Computed properties of Ti5C2N3 (Immm)

The starting structure is that of TiN (Fm-3m), with 2/5 of the N replaced by C in one ordered arrangement.

PBE: plane-wave DFT (VASP), gave the structure
MACE-MPA-0: machine-learned potential, relaxed for itself

Computing times, on virtual CPUs of a shared server
Method | k-points | One run
PBE (VASP) | 10×10×10 | 6.6 min on 2 CPUs
MACE-MPA-0 | n/a | under 1 s on 1 CPU
One run is the wall time to compute the 10-atom cell from scratch, at fixed geometry with those k-points, plus any analysis of its bands, orbitals and charges, which differs between methods.

The density of states is a broadened average over interpolated bands, and can be 20% or more from the value at the Fermi level itself. The formation energy's elemental references include diamond-cubic C.

data_Ti5C2N3
_symmetry_space_group_name_H-M 'Immm'
_symmetry_Int_Tables_number 71
_cell_length_a 3.032
_cell_length_b 4.274
_cell_length_c 15.16
_cell_angle_alpha 90
_cell_angle_beta 90
_cell_angle_gamma 90
loop_
_atom_site_label
_atom_site_fract_x
_atom_site_fract_y
_atom_site_fract_z
C1 0 0.5 0.1993
N1 0.5 0 0.0979
N2 0 0.5 0
Ti1 0 0 0.3985
Ti2 0 0 0
Ti3 0 0 0.2005

Property | Method and value
Formation energy (eV/atom) | PBE gives −1.423, MACE-MPA-0 gives −1.458
Volume per atom (Å³) | PBE gives 9.82, MACE-MPA-0 gives 9.79
Bulk modulus (GPa) | MACE-MPA-0 gives 280
Density of states at E_F (states/eV per atom) | PBE gives 0.37

It has no band gap in PBE, and the states at the Fermi level are mainly Ti d.

A sample of this composition has been made, with a cell that fits Fm-3m (Mathe et al., 2014).

At 0 K, MACE-MPA-0 finds no imaginary vibration in a supercell of 80 atoms.